Relaxed structures from a DFT study of Sn on Se's site in InSe (R3m)

They can include metastable forms and reference structures, such as a clean host or a free molecule. Learned potentials proposed many of the starting structures, and made any amorphous part.

A periodic cell (In24Se23Sn), relaxed in r2SCAN+rVV10:
48
Lattice="-8.0384 2.3205 -8.4174 -2.0096 -8.1217 -8.4174 -10.048 1.1602 8.4174" pbc="T T T"
In -10.078 -5.798 -14.085
Se -9.996 -3.45 -12.856
Se -6.037 -5.79 -9.761
Se -10.089 -5.74 -9.799
Se -8.045 -2.334 -9.751
Se -12.081 -2.328 -9.697
In -16.054 -4.566 -8.45
In -4.119 -4.54 -8.458
In -10.05 -1.148 -8.504
In -12.073 -4.655 -8.389
In -8.069 -4.687 -8.448
In -16.161 -4.615 -5.674
In -3.989 -4.629 -5.696
In -10.054 -1.264 -5.732
In -6.072 -1.177 -5.707
In -12.008 2.245 -5.688
In -8.038 -5.066 -5.644
In -12.065 -4.949 -5.57
In -14.054 -1.132 -5.604
Se -8.058 -2.552 -4.572
Se -12.035 -2.45 -4.463
Se -5.859 -5.898 -4.397
Se -14.248 -5.829 -4.376
Se -16.074 -2.31 -4.378
Se -4.05 -2.32 -4.428
Se -10.022 1.05 -4.427
Se -6.09 1.126 -4.413
Se -14.096 1.241 -4.428
Sn -10.035 -5.631 -3.515
Se -14.09 -1.084 -1.36
Se -10.078 -1.118 -1.351
Se -1.998 -1.144 -1.354
Se -16.09 2.525 -1.42
Se -6.015 -1.142 -1.343
Se -12.082 2.358 -1.318
Se -12.099 -4.532 -1.234
Se -7.973 -4.537 -1.238
In -4.01 0.012 -0.064
In -16.114 0.07 -0.132
In -8.044 0.053 -0.11
In -12.114 -6.894 -0.036
In -10.032 -3.38 -0.001
In -5.955 -3.393 0.04
In -12.075 0.04 -0.048
In -12.082 0.003 2.744
In -7.992 0.363 2.666
In -9.993 -3.384 2.773
Se -9.962 -1.023 3.968

A periodic cell (In24Se23Sn), relaxed in r2SCAN+rVV10:
48
Lattice="-8.0384 2.3205 -8.4174 -2.0096 -8.1217 -8.4174 -10.048 1.1602 8.4174" pbc="T T T"
In -10.05 -5.791 -14.023
Se -9.952 -3.401 -12.841
Se -10.095 -5.688 -9.861
Se -6.046 -5.825 -9.756
Se -8.038 -2.359 -9.723
Se -12.065 -2.345 -9.744
In -4.069 -4.642 -8.482
In -10.052 -1.196 -8.47
In -16.09 -4.66 -8.421
In -12.115 -4.659 -8.409
In -8.077 -4.688 -8.418
In -8.067 2.285 -8.38
In -6.059 -1.323 -8.33
In -3.977 -4.653 -5.702
In -16.193 -4.617 -5.651
In -10.047 -1.265 -5.686
In -14.061 -1.2 -5.728
In -11.959 2.254 -5.727
In -8.222 -5.104 -5.616
In -12.007 -4.862 -5.593
In -6.082 -1.349 -5.548
Se -12.088 -2.393 -4.466
Se -14.041 1.172 -4.517
Se -5.927 -5.885 -4.449
Se -14.235 -5.764 -4.395
Se -8.145 -2.631 -4.432
Se -3.916 -2.362 -4.388
Se -16.069 -2.276 -4.379
Se -10.02 1.067 -4.397
Se -6.088 1.064 -4.39
Sn -10.36 -6.124 -3.547
Se -5.98 -1.202 -1.453
Se -10.104 -1.153 -1.387
Se -12.117 2.34 -1.358
Se -8.106 -4.663 -1.302
Se -14.093 -1.165 -1.318
Se -1.958 -1.194 -1.34
Se -11.999 -4.644 -1.236
Se -16.104 2.19 -1.151
In -8.014 0.067 -0.373
In -6.03 -3.485 -0.098
In -12.093 0.036 -0.075
In -3.995 -0.041 -0.106
In -10.02 -3.389 0.011
In -7.695 0.211 2.375
In -12.06 0.099 2.713
In -9.946 -3.305 2.804
Se -9.766 -0.733 3.854

A periodic cell (In24Se23Sn), relaxed in HSE06:
48
Lattice="-8.0384 2.3205 -8.4174 -2.0096 -8.1217 -8.4174 -10.048 1.1602 8.4174" pbc="T T T"
In -10.074 -5.825 -14.112
Se -10.019 -3.536 -12.835
Se -6.072 -5.79 -9.666
Se -12.038 -2.342 -9.72
Se -8.048 -2.349 -9.649
Se -10.046 -5.792 -9.499
In -16.08 -4.642 -8.495
In -10.065 -1.157 -8.432
In -12.108 -4.605 -8.332
In -8.015 -4.626 -8.27
In -3.926 -4.658 -5.724
In -16.125 -4.623 -5.714
In -14.062 -1.172 -5.742
In -5.985 -1.065 -5.736
In -10.061 -1.166 -5.646
In -12.199 -4.574 -5.517
In -7.895 -4.55 -5.442
Se -16.055 -2.318 -4.455
Se -4.039 -2.333 -4.477
Se -14.224 -5.821 -4.381
Se -5.849 -5.805 -4.378
Se -12.104 -2.221 -4.364
Se -7.947 -2.152 -4.395
Se -13.992 1.059 -4.379
Se -10.048 1.161 -4.41
Se -6.045 1.206 -4.421
Sn -10.065 -5.818 -4.337
Se -12.015 -4.681 -1.394
Se -8.053 -4.657 -1.366
Se -16.085 2.38 -1.396
Se -14.047 -1.154 -1.309
Se -2.029 -1.168 -1.302
Se -10.024 -1.15 -1.27
Se -6.052 -1.125 -1.269
Se -12.036 2.328 -1.285
In -14.043 -3.496 -0.098
In -10.048 -3.498 -0.079
In -6.02 -3.481 -0.105
In -16.068 0.037 -0.105
In -12.046 0.005 -0.031
In -4.021 0 -0.015
In -8.047 -0.033 0.104
In -10.059 -3.567 2.698
In -12.048 0 2.756
In -4.027 0.009 2.77
In -8.063 -0.172 2.927
Se -10.146 -1.324 4.031
In -10.058 1.152 8.351

A periodic cell (In24Se23Sn, charge -1, net moment 1 μB), relaxed in HSE06:
48
Lattice="-8.0384 2.3205 -8.4174 -2.0096 -8.1217 -8.4174 -10.048 1.1602 8.4174" pbc="T T T"
In -10.065 -5.815 -14.118
Se -10.015 -3.518 -12.855
Se -6.057 -5.785 -9.677
Se -12.036 -2.336 -9.721
Se -8.05 -2.346 -9.687
Se -10.047 -5.795 -9.555
In -16.071 -4.65 -8.504
In -10.053 -1.165 -8.441
In -12.102 -4.621 -8.337
In -8.022 -4.621 -8.293
In -16.092 -4.636 -5.728
In -3.973 -4.649 -5.691
In -10.054 -1.164 -5.653
In -14.048 -1.142 -5.737
In -6.007 -1.13 -5.696
In -12.029 -4.659 -5.527
In -8.057 -4.616 -5.477
Se -16.05 -2.32 -4.484
Se -6.033 1.192 -4.452
Se -14.177 -5.816 -4.421
Se -5.912 -5.796 -4.397
Se -4.015 -2.324 -4.445
Se -12.095 -2.244 -4.412
Se -7.984 -2.188 -4.386
Se -14.005 1.092 -4.397
Se -10.043 1.171 -4.431
Sn -10.049 -5.821 -4.006
Se -12.051 -4.663 -1.354
Se -8.035 -4.65 -1.353
Se -14.071 -1.167 -1.305
Se -10.03 -1.15 -1.288
Se -2.029 -1.165 -1.3
Se -6.039 -1.133 -1.292
Se -16.09 2.319 -1.337
Se -12.042 2.319 -1.311
In -14.062 -3.489 -0.056
In -10.048 -3.491 -0.088
In -6.011 -3.475 -0.091
In -16.086 -0.012 -0.055
In -12.058 0 -0.051
In -4.03 0.007 -0.022
In -8.037 -0.028 0.088
In -10.05 -3.533 2.686
In -12.049 0.006 2.735
In -4.034 0.021 2.765
In -8.049 0.004 2.905
Se -10.12 -1.28 3.983
In -10.06 1.15 8.353

A periodic cell (In24Se23Sn, charge -2), relaxed in HSE06:
48
Lattice="-8.0384 2.3205 -8.4174 -2.0096 -8.1217 -8.4174 -10.048 1.1602 8.4174" pbc="T T T"
In -10.056 -5.807 -14.108
Se -10.014 -3.501 -12.862
Se -6.043 -5.784 -9.693
Se -12.032 -2.326 -9.727
Se -8.047 -2.331 -9.732
Se -10.044 -5.808 -9.613
In -16.066 -4.653 -8.501
In -10.038 -1.172 -8.454
In -12.093 -4.638 -8.36
In -4.049 -4.633 -8.423
In -6.054 -1.22 -8.427
In -8.027 -4.611 -8.323
In -16.067 -4.647 -5.727
In -4.017 -4.638 -5.652
In -10.042 -1.17 -5.664
In -6.03 -1.193 -5.658
In -14.034 -1.111 -5.721
In -11.89 -4.738 -5.558
In -8.222 -4.71 -5.515
Se -14.128 -5.811 -4.456
Se -16.048 -2.317 -4.499
Se -12.081 -2.28 -4.461
Se -6.023 1.172 -4.468
Se -5.978 -5.792 -4.415
Se -3.988 -2.309 -4.418
Se -8.019 -2.245 -4.383
Se -14.025 1.128 -4.403
Se -10.046 1.173 -4.445
Sn -10.064 -5.824 -3.759
Se -12.097 -4.63 -1.293
Se -8 -4.636 -1.318
Se -14.088 -1.174 -1.297
Se -10.049 -1.158 -1.319
Se -2.021 -1.157 -1.289
Se -6.011 -1.149 -1.334
Se -16.095 2.268 -1.272
Se -12.058 2.313 -1.338
In -10.044 -3.48 -0.088
In -5.99 -3.459 -0.069
In -12.062 -0.001 -0.069
In -4.041 0.012 -0.031
In -8.024 -0.048 0.06
In -10.043 -3.494 2.688
In -12.039 0.01 2.717
In -4.045 0.025 2.76
In -8.021 0.187 2.862
Se -10.075 -1.224 3.939
In -10.059 1.16 8.367

A periodic cell (In24Se23Sn, net moment 2 μB), relaxed in HSE06:
48
Lattice="-8.0384 2.3205 -8.4174 -2.0096 -8.1217 -8.4174 -10.048 1.1602 8.4174" pbc="T T T"
In -10.079 -5.817 -14.084
Se -10.018 -3.499 -12.843
Se -6.046 -5.787 -9.687
Se -10.026 -5.748 -9.669
Se -12.047 -2.33 -9.682
Se -8.044 -2.347 -9.679
In -16.064 -4.627 -8.465
In -12.081 -4.653 -8.408
In -10.042 -1.149 -8.442
In -8.022 -4.638 -8.326
In -16.109 -4.628 -5.689
In -3.963 -4.644 -5.707
In -10.043 -1.191 -5.662
In -14.048 -1.145 -5.655
In -6.009 -1.134 -5.702
In -12.069 -4.814 -5.603
In -8.019 -4.692 -5.496
Se -14.187 -5.834 -4.394
Se -5.883 -5.816 -4.398
Se -12.053 -2.372 -4.438
Se -16.058 -2.318 -4.426
Se -7.983 -2.258 -4.417
Se -4.034 -2.339 -4.433
Se -10.062 1.133 -4.413
Se -14.1 1.204 -4.439
Se -6.047 1.171 -4.43
Sn -10.016 -5.797 -3.835
Se -12.025 -4.653 -1.327
Se -8.013 -4.62 -1.295
Se -10.059 -1.16 -1.305
Se -2.011 -1.158 -1.309
Se -14.064 -1.147 -1.33
Se -6.024 -1.145 -1.281
Se -12.066 2.323 -1.31
Se -16.079 2.365 -1.33
In -14.063 -3.463 -0.074
In -16.075 0.001 -0.073
In -8.052 0.03 -0.072
In -10.036 -3.473 -0.041
In -5.997 -3.458 -0.017
In -12.069 0.007 -0.044
In -4.007 0.01 -0.027
In -10.037 -3.504 2.735
In -12.086 -0.009 2.746
In -8.138 0.052 2.73
In -4.017 0.008 2.756
Se -10.09 -1.206 3.995
In -10.066 1.158 8.381

A periodic cell (In24Se23Sn), relaxed in DD-RSH-CAM:
48
Lattice="-8.0384 2.3205 -8.4174 -2.0096 -8.1217 -8.4174 -10.048 1.1602 8.4174" pbc="T T T"
In -10.075 -5.825 -14.095
Se -10.022 -3.53 -12.829
Se -6.072 -5.78 -9.672
Se -8.045 -2.355 -9.659
Se -12.037 -2.342 -9.731
Se -10.049 -5.791 -9.54
In -16.073 -4.643 -8.503
In -10.063 -1.156 -8.445
In -12.1 -4.609 -8.344
In -8.03 -4.633 -8.285
In -3.936 -4.657 -5.712
In -16.116 -4.627 -5.705
In -14.059 -1.164 -5.739
In -5.985 -1.076 -5.722
In -10.066 -1.164 -5.638
In -12.171 -4.588 -5.505
In -7.922 -4.559 -5.435
Se -16.047 -2.32 -4.453
Se -4.034 -2.333 -4.464
Se -14.218 -5.824 -4.373
Se -5.857 -5.81 -4.375
Se -12.108 -2.219 -4.361
Se -7.955 -2.15 -4.39
Se -13.993 1.062 -4.376
Se -10.049 1.161 -4.4
Se -6.041 1.2 -4.417
Sn -10.063 -5.818 -4.229
Se -12.006 -4.691 -1.401
Se -8.06 -4.66 -1.379
Se -16.088 2.387 -1.395
Se -14.054 -1.157 -1.32
Se -2.03 -1.169 -1.321
Se -10.019 -1.149 -1.279
Se -6.053 -1.124 -1.28
Se -12.032 2.328 -1.297
In -14.036 -3.497 -0.107
In -10.048 -3.496 -0.086
In -6.022 -3.482 -0.12
In -16.07 0.037 -0.11
In -12.05 0.002 -0.045
In -4.019 0.003 -0.028
In -8.044 -0.02 0.087
In -10.055 -3.565 2.708
In -12.047 0.002 2.763
In -4.027 0.006 2.776
In -8.065 -0.139 2.935
Se -10.146 -1.321 4.032
In -10.068 1.146 8.35

A periodic cell (In24Se23Sn, charge -1, net moment 1 μB), relaxed in DD-RSH-CAM:
48
Lattice="-8.0384 2.3205 -8.4174 -2.0096 -8.1217 -8.4174 -10.048 1.1602 8.4174" pbc="T T T"
In -10.065 -5.815 -14.107
Se -10.015 -3.518 -12.844
Se -6.057 -5.785 -9.689
Se -12.035 -2.335 -9.733
Se -8.051 -2.345 -9.699
Se -10.047 -5.795 -9.564
In -16.07 -4.651 -8.511
In -10.053 -1.164 -8.45
In -12.104 -4.619 -8.349
In -8.02 -4.619 -8.305
In -16.093 -4.636 -5.718
In -3.972 -4.648 -5.682
In -14.049 -1.142 -5.729
In -6.005 -1.131 -5.687
In -10.055 -1.165 -5.644
In -12.034 -4.657 -5.522
In -8.052 -4.614 -5.471
Se -16.05 -2.32 -4.473
Se -14.178 -5.816 -4.411
Se -5.911 -5.796 -4.387
Se -4.014 -2.324 -4.434
Se -12.096 -2.244 -4.402
Se -7.983 -2.187 -4.375
Se -14.004 1.091 -4.385
Se -10.044 1.171 -4.421
Se -6.033 1.191 -4.441
Sn -10.049 -5.822 -3.989
Se -12.051 -4.663 -1.362
Se -8.035 -4.65 -1.36
Se -14.071 -1.167 -1.314
Se -2.029 -1.165 -1.31
Se -10.031 -1.15 -1.3
Se -6.037 -1.134 -1.304
Se -16.09 2.319 -1.344
Se -12.043 2.319 -1.324
In -14.063 -3.488 -0.064
In -10.048 -3.488 -0.096
In -6.009 -3.474 -0.1
In -16.087 -0.014 -0.063
In -12.058 0.001 -0.06
In -4.03 0.007 -0.031
In -8.037 -0.03 0.075
In -10.05 -3.534 2.696
In -12.048 0.006 2.744
In -4.035 0.021 2.774
In -8.048 -0.002 2.91
Se -10.12 -1.281 3.993
In -10.061 1.15 8.346

A periodic cell (In24Se23Sn, charge -2), relaxed in DD-RSH-CAM:
48
Lattice="-8.0384 2.3205 -8.4174 -2.0096 -8.1217 -8.4174 -10.048 1.1602 8.4174" pbc="T T T"
In -10.056 -5.807 -14.098
Se -10.014 -3.501 -12.852
Se -6.044 -5.785 -9.705
Se -12.031 -2.325 -9.739
Se -8.048 -2.33 -9.744
Se -10.045 -5.808 -9.621
In -16.064 -4.654 -8.509
In -10.038 -1.172 -8.463
In -12.095 -4.637 -8.373
In -4.052 -4.632 -8.43
In -6.055 -1.222 -8.434
In -8.026 -4.609 -8.335
In -16.068 -4.646 -5.717
In -10.043 -1.171 -5.654
In -14.036 -1.111 -5.712
In -11.895 -4.736 -5.553
In -4.017 -4.637 -5.642
In -6.028 -1.194 -5.649
In -8.216 -4.707 -5.509
Se -16.048 -2.318 -4.488
Se -12.083 -2.28 -4.452
Se -6.023 1.171 -4.458
Se -14.128 -5.811 -4.445
Se -5.977 -5.792 -4.404
Se -3.986 -2.309 -4.406
Se -8.018 -2.245 -4.372
Se -14.025 1.127 -4.391
Se -10.046 1.173 -4.436
Sn -10.063 -5.825 -3.744
Se -12.058 2.313 -1.35
Se -12.098 -4.629 -1.299
Se -7.999 -4.635 -1.323
Se -14.088 -1.174 -1.307
Se -10.05 -1.157 -1.331
Se -2.021 -1.157 -1.299
Se -6.01 -1.149 -1.345
Se -16.096 2.268 -1.279
In -10.044 -3.477 -0.096
In -5.987 -3.459 -0.076
In -12.062 0 -0.079
In -8.024 -0.05 0.047
In -4.041 0.012 -0.041
In -10.043 -3.495 2.697
In -12.038 0.011 2.725
In -4.046 0.025 2.769
In -8.02 0.18 2.867
Se -10.074 -1.224 3.949
In -10.06 1.16 8.359

A periodic cell (In24Se23Sn, net moment 2 μB), relaxed in DD-RSH-CAM:
48
Lattice="-8.0384 2.3205 -8.4174 -2.0096 -8.1217 -8.4174 -10.048 1.1602 8.4174" pbc="T T T"
In -10.079 -5.817 -14.074
Se -10.018 -3.499 -12.832
Se -6.046 -5.787 -9.699
Se -10.026 -5.748 -9.679
Se -12.047 -2.328 -9.695
Se -8.045 -2.345 -9.691
In -16.063 -4.628 -8.472
In -10.042 -1.149 -8.451
In -12.082 -4.651 -8.421
In -8.02 -4.637 -8.338
In -16.109 -4.628 -5.678
In -3.962 -4.643 -5.698
In -10.043 -1.191 -5.653
In -6.008 -1.134 -5.692
In -12.074 -4.812 -5.598
In -14.048 -1.145 -5.645
In -8.014 -4.69 -5.49
Se -14.188 -5.834 -4.384
Se -5.882 -5.817 -4.387
Se -12.053 -2.373 -4.428
Se -16.057 -2.318 -4.415
Se -7.982 -2.258 -4.407
Se -4.034 -2.339 -4.421
Se -10.062 1.133 -4.402
Se -14.101 1.204 -4.429
Se -6.047 1.17 -4.42
Sn -10.015 -5.798 -3.817
Se -12.025 -4.652 -1.335
Se -8.013 -4.62 -1.301
Se -10.06 -1.16 -1.317
Se -2.012 -1.158 -1.319
Se -14.064 -1.147 -1.341
Se -6.023 -1.146 -1.293
Se -12.067 2.323 -1.323
Se -16.08 2.366 -1.338
In -14.065 -3.462 -0.083
In -16.075 0 -0.082
In -12.069 0.007 -0.053
In -8.051 0.028 -0.084
In -10.036 -3.471 -0.048
In -5.995 -3.457 -0.024
In -4.007 0.01 -0.036
In -10.036 -3.505 2.745
In -8.139 0.049 2.735
In -12.086 -0.01 2.755
In -4.017 0.007 2.765
Se -10.089 -1.207 4.005
In -10.067 1.157 8.374
